Relaxed structures: Co4NiSi10

A uniaxial stress strained Co4NiSi10 along [010]. Positive strain is tensile. Indices refer to the conventional cell of the ordered crystal (C2/m). On the cubic axes of the simpler crystal in which Co and Ni aren't told apart, [010] is of the type <110>. The atoms and the rest of the lattice relaxed, so that the only stress is the imposed one.

Co4NiSi10 (C2/m), relaxed in r2SCAN (our DFT code):
{"group": "C2/m", "cell": {"a": 12.476, "b": 3.765, "c": 9.224, "beta": 119.56}, "sites": [["Co", "4i", 0.0996, 0, 0.3983], ["Co", "4i", 0.2005, 0.5, 0.8007], ["Ni", "2b", 0, 0.5, 0], ["Si", "4i", 0.0005, 0.5, 0.7468], ["Si", "4i", 0.1003, 0, 0.6485], ["Si", "4i", 0.1018, 0, 0.1528], ["Si", "4i", 0.1994, 0.5, 0.5493], ["Si", "4i", 0.2024, 0.5, 0.0509]]}

Co4NiSi10 (C2/m), relaxed in optB88-vdW (SIESTA):
{"group": "C2/m", "cell": {"a": 12.677, "b": 3.826, "c": 9.371, "beta": 119.56}, "sites": [["Co", "4i", 0.0995, 0, 0.3981], ["Co", "4i", 0.2005, 0.5, 0.8007], ["Ni", "2b", 0, 0.5, 0], ["Si", "4i", 0.0007, 0.5, 0.7469], ["Si", "4i", 0.1003, 0, 0.6484], ["Si", "4i", 0.1018, 0, 0.1527], ["Si", "4i", 0.1993, 0.5, 0.5491], ["Si", "4i", 0.2023, 0.5, 0.0508]]}

Co4NiSi10 (C2/m), -1.2% uniaxial strain along [010], relaxed in PBE (our DFT code):
{"group": "C2/m", "cell": {"a": 12.606, "b": 3.751, "c": 9.331, "beta": 119.24}, "sites": [["Co", "4i", 0.0996, 0, 0.3984], ["Co", "4i", 0.2003, 0.5, 0.8005], ["Ni", "2b", 0, 0.5, 0], ["Si", "4i", 0.0013, 0.5, 0.748], ["Si", "4i", 0.0995, 0, 0.6474], ["Si", "4i", 0.1027, 0, 0.1541], ["Si", "4i", 0.2001, 0.5, 0.5503], ["Si", "4i", 0.2016, 0.5, 0.0497]]}

Co4NiSi10 (C2/m), -1.2% uniaxial strain along [010], relaxed in r2SCAN (our DFT code):
{"group": "C2/m", "cell": {"a": 12.497, "b": 3.719, "c": 9.248, "beta": 119.24}, "sites": [["Co", "4i", 0.0996, 0, 0.3984], ["Co", "4i", 0.2004, 0.5, 0.8006], ["Ni", "2b", 0, 0.5, 0], ["Si", "4i", 0.0012, 0.5, 0.7479], ["Si", "4i", 0.0996, 0, 0.6475], ["Si", "4i", 0.1027, 0, 0.154], ["Si", "4i", 0.2001, 0.5, 0.5503], ["Si", "4i", 0.2016, 0.5, 0.0498]]}

Co4NiSi10 (C2/m), -1.2% uniaxial strain along [010], relaxed in optB88-vdW (SIESTA):
{"group": "C2/m", "cell": {"a": 12.704, "b": 3.78, "c": 9.397, "beta": 119.29}, "sites": [["Co", "4i", 0.0996, 0, 0.3982], ["Co", "4i", 0.2004, 0.5, 0.8006], ["Ni", "2b", 0, 0.5, 0], ["Si", "4i", 0.0014, 0.5, 0.7481], ["Si", "4i", 0.0996, 0, 0.6473], ["Si", "4i", 0.1027, 0, 0.1539], ["Si", "4i", 0.2001, 0.5, 0.5502], ["Si", "4i", 0.2015, 0.5, 0.0497]]}

Co4NiSi10 (C2/m), -2.4% uniaxial strain along [010], relaxed in PBE (our DFT code):
{"group": "C2/m", "cell": {"a": 12.636, "b": 3.706, "c": 9.356, "beta": 118.85}, "sites": [["Co", "4i", 0.0996, 0, 0.3984], ["Co", "4i", 0.2002, 0.5, 0.8005], ["Ni", "2b", 0, 0.5, 0], ["Si", "4i", 0.0021, 0.5, 0.7493], ["Si", "4i", 0.0986, 0, 0.6462], ["Si", "4i", 0.1037, 0, 0.1554], ["Si", "4i", 0.2006, 0.5, 0.0485], ["Si", "4i", 0.201, 0.5, 0.5515]]}

Co4NiSi10 (C2/m), -2.4% uniaxial strain along [010], relaxed in r2SCAN (our DFT code):
{"group": "C2/m", "cell": {"a": 12.525, "b": 3.674, "c": 9.274, "beta": 118.89}, "sites": [["Co", "4i", 0.0996, 0, 0.3984], ["Co", "4i", 0.2003, 0.5, 0.8005], ["Ni", "2b", 0, 0.5, 0], ["Si", "4i", 0.002, 0.5, 0.7492], ["Si", "4i", 0.0987, 0, 0.6463], ["Si", "4i", 0.1036, 0, 0.1553], ["Si", "4i", 0.2006, 0.5, 0.0485], ["Si", "4i", 0.2009, 0.5, 0.5515]]}

Co4NiSi10 (C2/m), -2.4% uniaxial strain along [010], relaxed in optB88-vdW (SIESTA):
{"group": "C2/m", "cell": {"a": 12.737, "b": 3.734, "c": 9.424, "beta": 118.98}, "sites": [["Co", "4i", 0.0996, 0, 0.3983], ["Co", "4i", 0.2003, 0.5, 0.8005], ["Ni", "2b", 0, 0.5, 0], ["Si", "4i", 0.0023, 0.5, 0.7495], ["Si", "4i", 0.0986, 0, 0.6461], ["Si", "4i", 0.1037, 0, 0.1553], ["Si", "4i", 0.2005, 0.5, 0.0484], ["Si", "4i", 0.201, 0.5, 0.5514]]}

Co4NiSi10 (C2/m), -3.6% uniaxial strain along [010], relaxed in PBE (our DFT code):
{"group": "C2/m", "cell": {"a": 12.669, "b": 3.66, "c": 9.385, "beta": 118.46}, "sites": [["Co", "4i", 0.0997, 0, 0.3984], ["Co", "4i", 0.2001, 0.5, 0.8004], ["Ni", "2b", 0, 0.5, 0], ["Si", "4i", 0.003, 0.5, 0.7508], ["Si", "4i", 0.0976, 0, 0.6448], ["Si", "4i", 0.1047, 0, 0.1568], ["Si", "4i", 0.1996, 0.5, 0.0471], ["Si", "4i", 0.2019, 0.5, 0.5528]]}

Co4NiSi10 (C2/m), -3.6% uniaxial strain along [010], relaxed in r2SCAN (our DFT code):
{"group": "C2/m", "cell": {"a": 12.557, "b": 3.629, "c": 9.305, "beta": 118.51}, "sites": [["Co", "4i", 0.0996, 0, 0.3984], ["Co", "4i", 0.2002, 0.5, 0.8005], ["Ni", "2b", 0, 0.5, 0], ["Si", "4i", 0.003, 0.5, 0.7508], ["Si", "4i", 0.0977, 0, 0.6449], ["Si", "4i", 0.1046, 0, 0.1567], ["Si", "4i", 0.1996, 0.5, 0.0471], ["Si", "4i", 0.2019, 0.5, 0.5529]]}

Co4NiSi10 (C2/m), -3.6% uniaxial strain along [010], relaxed in optB88-vdW (SIESTA):
{"group": "C2/m", "cell": {"a": 12.775, "b": 3.688, "c": 9.455, "beta": 118.66}, "sites": [["Co", "4i", 0.0997, 0, 0.3982], ["Co", "4i", 0.2002, 0.5, 0.8005], ["Ni", "2b", 0, 0.5, 0], ["Si", "4i", 0.0033, 0.5, 0.751], ["Si", "4i", 0.0976, 0, 0.6447], ["Si", "4i", 0.1047, 0, 0.1566], ["Si", "4i", 0.1994, 0.5, 0.0469], ["Si", "4i", 0.2019, 0.5, 0.5527]]}

Co4NiSi10 (C2/m), -3.6% uniaxial strain along [010], other dimensions held, relaxed in PBE (our DFT code):
{"group": "C2/m", "cell": {"a": 12.584, "b": 3.66, "c": 9.307, "beta": 119.6}, "sites": [["Co", "4i", 0.0996, 0, 0.3983], ["Co", "4i", 0.2004, 0.5, 0.8005], ["Ni", "2b", 0, 0.5, 0], ["Si", "4i", 0.0029, 0.5, 0.7507], ["Si", "4i", 0.0981, 0, 0.6452], ["Si", "4i", 0.1041, 0, 0.1561], ["Si", "4i", 0.1998, 0.5, 0.0472], ["Si", "4i", 0.2015, 0.5, 0.5524]]}

Co4NiSi10 (C2/m), -3.6% uniaxial strain along [010], other dimensions held, relaxed in r2SCAN (our DFT code):
{"group": "C2/m", "cell": {"a": 12.477, "b": 3.629, "c": 9.224, "beta": 119.57}, "sites": [["Co", "4i", 0.0995, 0, 0.3983], ["Co", "4i", 0.2004, 0.5, 0.8005], ["Ni", "2b", 0, 0.5, 0], ["Si", "4i", 0.0028, 0.5, 0.7505], ["Si", "4i", 0.0981, 0, 0.6454], ["Si", "4i", 0.104, 0, 0.156], ["Si", "4i", 0.1998, 0.5, 0.0473], ["Si", "4i", 0.2015, 0.5, 0.5524]]}

Co4NiSi10 (C2/m), -3.6% uniaxial strain along [010], other dimensions held, relaxed in optB88-vdW (SIESTA):
{"group": "C2/m", "cell": {"a": 12.678, "b": 3.688, "c": 9.372, "beta": 119.56}, "sites": [["Co", "4i", 0.0996, 0, 0.3982], ["Co", "4i", 0.2004, 0.5, 0.8004], ["Ni", "2b", 0, 0.5, 0], ["Si", "4i", 0.003, 0.5, 0.7507], ["Si", "4i", 0.098, 0, 0.6452], ["Si", "4i", 0.104, 0, 0.1559], ["Si", "4i", 0.1997, 0.5, 0.0472], ["Si", "4i", 0.2016, 0.5, 0.5524]]}
